Relaxed structures: SnSi2

Biaxial strain was applied to SnSi2 in the (110) plane. Positive strain is tensile. The atoms and the rest of the lattice relaxed, so that the only stress is the imposed one.

SnSi2 (I4/mmm), relaxed in PBEsol (GPAW):
{"group": "I4/mmm", "cell": {"a": 3.335, "c": 10.165}, "sites": [["Si", "4e", 0, 0, 0.293], ["Sn", "2a", 0, 0, 0]]}

SnSi2 (I4/mmm), -0.75% biaxial strain in the (110) plane, relaxed in PBEsol (GPAW):
{"group": "Fmmm", "cell": {"a": 4.68, "b": 4.724, "c": 10.092}, "sites": [["Si", "8i", 0, 0, 0.2941], ["Sn", "4a", 0, 0, 0]]}

SnSi2 (I4/mmm), -1.5% biaxial strain in the (110) plane, relaxed in PBEsol (GPAW):
{"group": "Fmmm", "cell": {"a": 4.644, "b": 4.732, "c": 10.016}, "sites": [["Si", "8i", 0, 0, 0.2953], ["Sn", "4a", 0, 0, 0]]}

SnSi2 (I4/mmm), -2.25% biaxial strain in the (110) plane, relaxed in PBEsol (GPAW):
{"group": "Fmmm", "cell": {"a": 4.609, "b": 4.751, "c": 9.94}, "sites": [["Si", "8i", 0, 0, 0.2965], ["Sn", "4a", 0, 0, 0]]}

SnSi2 (I4/mmm), -2.25% biaxial strain in the (110) plane, relaxed in r2SCAN (VASP):
{"group": "Fmmm", "cell": {"a": 4.661, "b": 4.773, "c": 10.143}, "sites": [["Si", "8i", 0, 0, 0.2882], ["Sn", "4a", 0, 0, 0]]}

SnSi2 (I4/mmm), -2.25% biaxial strain in the (110) plane, other dimensions held, relaxed in PBEsol (GPAW):
{"group": "Fmmm", "cell": {"a": 4.609, "b": 4.715, "c": 9.94}, "sites": [["Si", "8i", 0, 0, 0.2967], ["Sn", "4a", 0, 0, 0]]}
